Hexagonal NaVI3 from first principles

This crystal was derived from CsVI3 (P63/mmc) by replacing Cs by Na.

Method
The geometry is from HSE06 (our DFT code, 420 eV cutoff) under symmetry constraints. Single-point runs followed with PBEsol+SOC (VASP). Values from r2SCAN (our DFT code) follow a separate relaxation.

Computing times, on virtual CPUs of a shared AMD EPYC server
Method | k-points | One run
HSE06 (our DFT code) | 4×4×4 | 50 s on 8 CPUs
r2SCAN (our DFT code) | 4×4×4 | 48 s on 2 CPUs
PBEsol+SOC (VASP) | 4×4×4 | not given
r2SCAN (our DFT code, second run) | 4×4×4 | 59 s on 1 CPU
B3LYP (our DFT code) | 3×3×3 | 66 s on 4 CPUs
PBEsol+DMFT (w2dynamics) | 6×6×6 | not given
One run is the wall time to compute the 10-atom cell from scratch, at fixed geometry with those k-points, plus any analysis of its bands, orbitals and charges, which differs between methods. Semilocal runs correct the energies, forces and stresses of B3LYP (our DFT code) for a coarse k-mesh, and a single run's time leaves them out. DMFT's k-points and times are for primitive cells, which can have fewer atoms, and one run covers its bands and all the iterations of its loop.

A machine-learned potential finds that this structure, once disturbed, distorts and gains at least 102 meV per atom. The formation energy's elemental references include the I2 molecule. Bulk NaVI3 was computed with parallel spins. At its relaxed geometry under PBEsol, the lower of two antiparallel starts ends about 140 meV per magnetic atom lower, so the moment, gap and stability given are not the ground state's.

Structure
The crystal is hexagonal (P63/mmc). Its primitive cell in fractional coordinates:
a, b, c = 7.94, 7.94, 6.95 Å; α, β, γ = 90°, 90°, 120°
V 0 0 0
V 0 0 0.5
I 0.8358 0.6717 0.25
I 0.1642 0.3283 0.75
I 0.1642 0.8358 0.75
I 0.8358 0.1642 0.25
I 0.3283 0.1642 0.25
I 0.6717 0.8358 0.75
Na 0.3333 0.6667 0.25
Na 0.6667 0.3333 0.75

Properties
Band gap (eV): HSE06 gives 2.71, r2SCAN gives 1.48, PBEsol+SOC gives 0.32
Formation energy (eV/atom): HSE06 gives −1.178, r2SCAN gives −1.082
Spin moment per atom (μB): HSE06 gives 0.60, r2SCAN gives 0.60, PBEsol+SOC gives 0.60
Volume per atom (Å³): HSE06 gives 37.94, r2SCAN gives 37.64

PBEsol in our DFT code disagrees on the volume per atom, giving 34.75 Å³. The hybrid B3LYP in our DFT code disagrees on the volume per atom, giving 40.76 Å³. Dynamical mean-field theory (PBEsol+DMFT in w2dynamics; U = 5.8 eV and J = 0.64 eV on V d; a static U of 3 eV on I p) describes the paramagnet at 600 K. Such results depend on U and J, and a gap is typically 0.6 eV off. The paramagnet is an insulator, whose states are 85% V d just below the gap and 68% just above. It has a gap of about 2.4 eV and unscreened d moments of up to 3.0 μB.

Stability
At 0 K, HSE06 finds it unstable in this magnetic order.